Crystal record: Rb2InGaSe4 (I-42m)

Rb2InGaSe4 was derived from Tl2InGaSe4 (I-42m; itself made from TlInTe2 by substitution) by replacing Tl by Rb.

Method
We optimised the atoms and lattice with plane-wave PBEsol in GPAW, keeping the symmetry. We then ran mBJ (VASP) on the result. For comparison we relaxed it with the machine-learned potential MACE-MPA-0.

Computing times, on virtual CPUs of a shared server
Method | k-points | One run
PBEsol (GPAW) | 5×5×5 | 94 s on 2 CPUs
mBJ (VASP) | 5×5×5 | not given
MACE-MPA-0 | n/a | under 1 s on 1 CPU
One run is the wall time to compute the 8-atom cell from scratch, at fixed geometry with those k-points, plus any analysis of its bands, orbitals and charges, which differs between methods.

In mBJ, the conduction edge lies off the points of symmetry and was only roughly located, which at times puts the electron mass 10% or more off.

Structure
The crystal is tetragonal, I-42m (No. 121), with a = 8.213 Å, c = 6.777 Å. Its sites are Ga 2b (0, 0, 1/2); Se 8i (0.338, 0.338, 0.233); In 2a (0, 0, 0); Rb 4c (0, 1/2, 0). In has 4 Se at 2.61 Å; Ga has 4 Se at 2.46 Å.

Properties
Property | PBEsol | mBJ | MACE-MPA-0
Band gap (eV) | 1.92 | 2.95 | n/a
Formation energy (eV/atom) | −0.904 | n/a | −0.925
Volume per atom (Å³) | 28.57 | n/a | 31.65
Bulk modulus (GPa) | 23 | n/a | 18
Harmonic-mean electron mass (m_e) | 0.214 | 0.464 | n/a
Harmonic-mean hole mass (m_e) | 0.57 | 0.84 | n/a
Shear modulus (GPa) | 13 | n/a | 10
Debye temperature from elasticity (K) | 178 | n/a | 160
Highest TO phonon at Γ (cm⁻¹) | 253 | n/a | 230

In PBEsol the gap is direct; the valence edge is mainly Se p; the conduction edge is mainly Se p and Se s.

Stability
At 0 K, PBEsol finds no imaginary vibration at the zone centre.